Relaxed structures: LaSn

In LaSn, a fraction x of the La atoms was replaced by Y. Every composition used one cell of 8 atoms with 4 of these sites, and the atoms and the lattice relaxed.

LaSn (P21/m), relaxed in r2SCAN (our DFT code):
{"group": "P2_1/m", "cell": {"a": 4.843, "b": 4.444, "c": 6.47, "beta": 111.96}, "sites": [["La", "2e", 0.1359, 0.25, 0.272], ["Sn", "2e", 0.4133, 0.25, 0.827]]}

LaSn (P21/m), relaxed in PBEsol (our DFT code):
{"group": "P2_1/m", "cell": {"a": 4.781, "b": 4.379, "c": 6.377, "beta": 112.0}, "sites": [["La", "2e", 0.1359, 0.25, 0.2722], ["Sn", "2e", 0.4137, 0.25, 0.8275]]}

LaSn (P21/m), relaxed in vdW-DF3-opt1 (Quantum ESPRESSO):
{"group": "P2_1/m", "cell": {"a": 4.782, "b": 4.389, "c": 6.382, "beta": 111.99}, "sites": [["La", "2e", 0.1359, 0.25, 0.2721], ["Sn", "2e", 0.4132, 0.25, 0.8265]]}

LaSn (P21/m), relaxed in r2SCAN+SOC (our DFT code):
{"group": "P2_1/m", "cell": {"a": 4.84, "b": 4.444, "c": 6.469, "beta": 111.96}, "sites": [["La", "2e", 0.1359, 0.25, 0.272], ["Sn", "2e", 0.4135, 0.25, 0.8268]]}

LaSn (P21/m), relaxed in HSE06 (our DFT code):
{"group": "P2_1/m", "cell": {"a": 4.833, "b": 4.414, "c": 6.458, "beta": 111.97}, "sites": [["La", "2e", 0.1365, 0.75, 0.273], ["Sn", "2e", 0.4144, 0.75, 0.8286]]}

La3YSn4 (Cm), relaxed in PBEsol (our DFT code):
{"group": "Cm", "cell": {"a": 9.402, "b": 8.694, "c": 6.307, "beta": 111.91}, "sites": [["La", "2a", 0.3046, 0, 0.7236], ["La", "4b", 0.4432, 0.2493, 0.2729], ["Sn", "2a", 0.1643, 0, 0.1651], ["Sn", "2a", 0.1722, 0.5, 0.1837], ["Sn", "4b", 0.0813, 0.2525, 0.8238], ["Y", "2a", 0.3099, 0.5, 0.7342]]}

La3YSn4 (Cm), relaxed in r2SCAN+SOC (our DFT code):
{"group": "Cm", "cell": {"a": 9.511, "b": 8.821, "c": 6.394, "beta": 111.85}, "sites": [["La", "2a", 0.3053, 0, 0.7241], ["La", "4b", 0.443, 0.2494, 0.2727], ["Sn", "2a", 0.1644, 0, 0.165], ["Sn", "2a", 0.1725, 0.5, 0.1852], ["Sn", "4b", 0.081, 0.2518, 0.8228], ["Y", "2a", 0.3097, 0.5, 0.7347]]}

LaYSn2 (Pm), relaxed in r2SCAN (our DFT code):
{"group": "Pm", "cell": {"a": 4.663, "b": 4.386, "c": 6.315, "beta": 111.65}, "sites": [["La", "1b", 0.8634, 0.5, 0.7264], ["Sn", "1a", 0.4119, 0, 0.8236], ["Sn", "1b", 0.5907, 0.5, 0.1817], ["Y", "1a", 0.134, 0, 0.2682]]}

LaYSn2 (Pm), relaxed in PBEsol (our DFT code):
{"group": "Pm", "cell": {"a": 4.618, "b": 4.321, "c": 6.23, "beta": 111.73}, "sites": [["La", "1b", 0.8634, 0.5, 0.7265], ["Sn", "1a", 0.4121, 0, 0.824], ["Sn", "1b", 0.5902, 0.5, 0.1805], ["Y", "1a", 0.1344, 0, 0.269]]}

LaYSn2 (Pm), relaxed in vdW-DF3-opt1 (Quantum ESPRESSO):
{"group": "Pm", "cell": {"a": 4.611, "b": 4.337, "c": 6.233, "beta": 111.7}, "sites": [["La", "1b", 0.8634, 0.5, 0.7266], ["Sn", "1a", 0.4114, 0, 0.8227], ["Sn", "1b", 0.591, 0.5, 0.182], ["Y", "1a", 0.1343, 0, 0.2687]]}

LaYSn2 (Pm), relaxed in r2SCAN+SOC (our DFT code):
{"group": "Pm", "cell": {"a": 4.667, "b": 4.381, "c": 6.313, "beta": 111.69}, "sites": [["La", "1b", 0.8634, 0.5, 0.7267], ["Sn", "1a", 0.4119, 0, 0.8234], ["Sn", "1b", 0.5907, 0.5, 0.1818], ["Y", "1a", 0.134, 0, 0.268]]}

LaYSn2 (Pm), relaxed in HSE06 (our DFT code):
{"group": "Pm", "cell": {"a": 4.676, "b": 4.348, "c": 6.299, "beta": 111.76}, "sites": [["La", "1a", 0.8634, 0, 0.7266], ["Sn", "1a", 0.5895, 0, 0.1799], ["Sn", "1b", 0.4124, 0.5, 0.8242], ["Y", "1b", 0.1346, 0.5, 0.2693]]}

LaY3Sn4 (Cm), relaxed in PBEsol (our DFT code):
{"group": "Cm", "cell": {"a": 9.056, "b": 8.568, "c": 6.151, "beta": 111.58}, "sites": [["La", "2a", 0.1953, 0, 0.2784], ["Sn", "2a", 0.3264, 0.5, 0.8068], ["Sn", "2a", 0.3329, 0, 0.827], ["Sn", "4b", 0.4197, 0.2522, 0.1806], ["Y", "2a", 0.1903, 0.5, 0.2659], ["Y", "4b", 0.0578, 0.2504, 0.7304]]}

LaY3Sn4 (Cm), relaxed in r2SCAN+SOC (our DFT code):
{"group": "Cm", "cell": {"a": 9.164, "b": 8.669, "c": 6.228, "beta": 111.57}, "sites": [["La", "2a", 0.1948, 0, 0.2779], ["Sn", "2a", 0.3258, 0.5, 0.8054], ["Sn", "2a", 0.3328, 0, 0.8264], ["Sn", "4b", 0.42, 0.2517, 0.1813], ["Y", "2a", 0.1905, 0.5, 0.2655], ["Y", "4b", 0.058, 0.2504, 0.7311]]}

YSn (P21/m), relaxed in r2SCAN (our DFT code):
{"group": "P2_1/m", "cell": {"a": 4.49, "b": 4.298, "c": 6.134, "beta": 111.44}, "sites": [["Sn", "2e", 0.4064, 0.75, 0.8138], ["Y", "2e", 0.1349, 0.75, 0.2696]]}

YSn (P21/m), relaxed in PBEsol (our DFT code):
{"group": "P2_1/m", "cell": {"a": 4.446, "b": 4.242, "c": 6.06, "beta": 111.51}, "sites": [["Sn", "2e", 0.407, 0.75, 0.8144], ["Y", "2e", 0.135, 0.75, 0.2699]]}

YSn (P21/m), relaxed in r2SCAN+SOC (our DFT code):
{"group": "P2_1/m", "cell": {"a": 4.498, "b": 4.288, "c": 6.134, "beta": 111.49}, "sites": [["Sn", "2e", 0.4064, 0.75, 0.8137], ["Y", "2e", 0.1347, 0.75, 0.2694]]}
